Computed properties of SrCd2Pt (Cmcm)

This crystal was built from SrMg2Pt (Cmcm) by replacing Mg by Cd.

How was it computed?
r2SCAN: meta-GGA DFT (our DFT code), gave the structure
HSE06: hybrid DFT (our DFT code), relaxed for itself
PBEsol: plane-wave DFT (our DFT code), relaxed for itself

Computing times, on virtual CPUs of a shared Intel Xeon server
Method | k-points | One run
r2SCAN (our DFT code) | 9×9×5 | 3.1 min on 1 CPU
r2SCAN (VASP) | 9×9×5 | not given
PBEsol (our DFT code) | 9×9×5 | 1.6 min on 1 CPU
v2-sregTM (VASP) | 9×9×5 | not given
r2SCAN+SOC (our DFT code) | 9×9×5 | 2.9 min on 4 CPUs
HSE06 (our DFT code) | 7×7×4 | 82 s on 8 CPUs
One run is the wall time to compute the 8-atom cell from scratch, at fixed geometry with those k-points, plus any analysis of its bands, orbitals and charges, which differs between methods.

HSE06 tends to make a metal's bands too wide and its moments too large, so a GGA is often nearer to measurement. The density of states is a broadened average over interpolated bands, and can be 20% or more from the value at the Fermi level itself.

What does the calculation predict?
Formation energy (eV/atom): r2SCAN gives −0.611, HSE06 gives −0.600, PBEsol gives −0.530
Volume per atom (Å³): r2SCAN gives 23.99, HSE06 gives 24.51, PBEsol gives 23.18
Bulk modulus (GPa): PBEsol gives 58
Density of states at E_F (states/eV per atom): r2SCAN gives 0.46, HSE06 gives 0.44, PBEsol gives 0.47
Shear modulus (GPa): PBEsol gives 24
Debye temperature from elasticity (K): PBEsol gives 191

It has no band gap in r2SCAN. It has none in HSE06 either.

What is known of its stability?
At 0 K, PBEsol finds no imaginary vibration at the zone centre.

Where are the atoms?
The crystal is orthorhombic (Cmcm). Its primitive cell in JSON:
{"lattice_angstrom": [[2.2254, -5.3381, 0.0], [2.2254, 5.3381, 0.0], [0.0, 0.0, 8.0794]], "species": ["Cd", "Cd", "Cd", "Cd", "Sr", "Sr", "Pt", "Pt"], "fractional": [[0.6481, 0.3519, 0.0561], [0.3519, 0.6481, 0.9439], [0.3519, 0.6481, 0.5561], [0.6481, 0.3519, 0.4439], [0.9357, 0.0643, 0.25], [0.0643, 0.9357, 0.75], [0.2219, 0.7781, 0.25], [0.7781, 0.2219, 0.75]]}